MgSb4Te7 (P-3m1)

The starting structure is a calculated one, made by putting other elements into a structure from the Materials Project or the Crystallography Open Database and relaxing it with the learned potential PET-OMat.

How was it computed?
Structure relaxed by r2SCAN+rVV10 in the program VASP. Also run on that structure: the hybrid HSE06 (VASP) and TPSS (VASP). Relaxed separately: rev-vdW-DF2 (VASP).

Computing times, on virtual CPUs of a shared AMD EPYC server
Method | k-points | One run
r2SCAN+rVV10 (VASP) | 8×8×1 | 4.2 min on 12 CPUs
rev-vdW-DF2 (VASP) | 8×8×1 | 1.9 min on 8 CPUs
TPSS (VASP) | 8×8×1 | 17 min on 2 CPUs
HSE06 (VASP) | 8×8×1 | 16 min on 8 CPUs
One run is the wall time to compute the 12-atom cell from scratch, at fixed geometry with those k-points, plus any analysis of its bands, orbitals and charges, which differs between methods. HSE06 (VASP) takes its exact exchange from every second k-point along each axis.

Spin-orbit coupling is left out of the properties listed below, though the crystal holds Sb and Te.

Where are the atoms?
data_MgSb4Te7
_symmetry_space_group_name_H-M 'P-3m1'
_symmetry_Int_Tables_number 164
_cell_length_a 4.286
_cell_length_b 4.286
_cell_length_c 24.095
_cell_angle_alpha 90
_cell_angle_beta 90
_cell_angle_gamma 120
loop_
_atom_site_label
_atom_site_fract_x
_atom_site_fract_y
_atom_site_fract_z
Mg1 0 0 0
Sb1 0.3333 0.6667 0.1525
Sb2 0.3333 0.6667 0.4179
Te1 0 0 0.5
Te2 0 0 0.222
Te3 0.6667 0.3333 0.3473
Te4 0.6667 0.3333 0.0679

Mg has 6 Te at 2.97 Å; Sb has 6 Te at 2.99 to 3.21 Å.

What does the calculation predict?
Property | Method and value
Band gap (eV) | r2SCAN+rVV10 gives 0.43, HSE06 gives 0.57, rev-vdW-DF2 gives 0.10, TPSS gives 0.32
Formation energy (eV/atom) | r2SCAN+rVV10 gives −0.271, rev-vdW-DF2 gives −0.246
Volume per atom (Å³) | r2SCAN+rVV10 gives 31.95, rev-vdW-DF2 gives 31.75
Harmonic-mean electron mass (m_e) | r2SCAN+rVV10 gives 0.157
Harmonic-mean hole mass (m_e) | r2SCAN+rVV10 gives 0.15

In r2SCAN+rVV10 the gap is direct; the valence edge is mainly Te p.